Crystal record: AsSb3P2 (Cm)

AsSb3P2 was built from AsP5 (Cm) by replacing 60% of the P by Sb in an ordered pattern.

Method
Structure relaxed by r2SCAN+D3(BJ) in the program VASP. Also run on that structure: the hybrid HSE06+D3(BJ) (VASP). Relaxed separately: rev-vdW-DF2 (VASP).

Computing times, on virtual CPUs of a shared Intel Xeon server
Method | k-points | One run
r2SCAN+D3(BJ) (VASP) | 11×11×11 | not given
r2SCAN+D3(BJ) (GPAW) | 11×11×11 | 32 min on 8 CPUs
rev-vdW-DF2 (VASP) | 11×11×11 | not given
r2SCAN-L (VASP) | 11×11×11 | not given
r2SCAN+D4 (VASP) | 11×11×11 | not given
HSE06+D3(BJ) (VASP) | 10×10×10 | not given
One run is the wall time to compute the 6-atom cell from scratch, at fixed geometry with those k-points, plus any analysis of its bands, orbitals and charges, which differs between methods. HSE06+D3(BJ) (VASP) takes its exact exchange from every second k-point along each axis.

Spin-orbit coupling is left out of the properties listed below, though the crystal holds Sb. The formation energy's elemental references include orthorhombic P. The density of states is a broadened average over interpolated bands, and can be 20% or more from the value at the Fermi level itself.

Properties
Band gap (eV): r2SCAN+D3(BJ) gives 0.29, HSE06+D3(BJ) gives 0.53, rev-vdW-DF2 gives 0.00
Formation energy (eV/atom): r2SCAN+D3(BJ) gives 0.084, rev-vdW-DF2 gives 0.086
Volume per atom (Å³): r2SCAN+D3(BJ) gives 26.68, rev-vdW-DF2 gives 26.20
Density of states within 0.4 eV of E_F (states/eV per atom): rev-vdW-DF2 gives 0.15

The r2SCAN+D3(BJ) gap is so narrow that the bands may be crossed or inverted.

Stability
In r2SCAN+D3(BJ) it is unstable against its elements.

Structure
The crystal is monoclinic (Cm). Its primitive cell in POSCAR format:
AsSb3P2
1.0
0 -3.8252 0
-5.7716 1.9126 -0.2539
-1.2046 1.9126 -7.3032
Sb P As
3 2 1
Direct
0.9511 0.3887 0.5134
0.7513 0.6309 0.8716
0.5963 0.9558 0.2367
0.3933 0.5073 0.2793
0.2076 0.7753 0.64
0.0123 0.0419 0.9826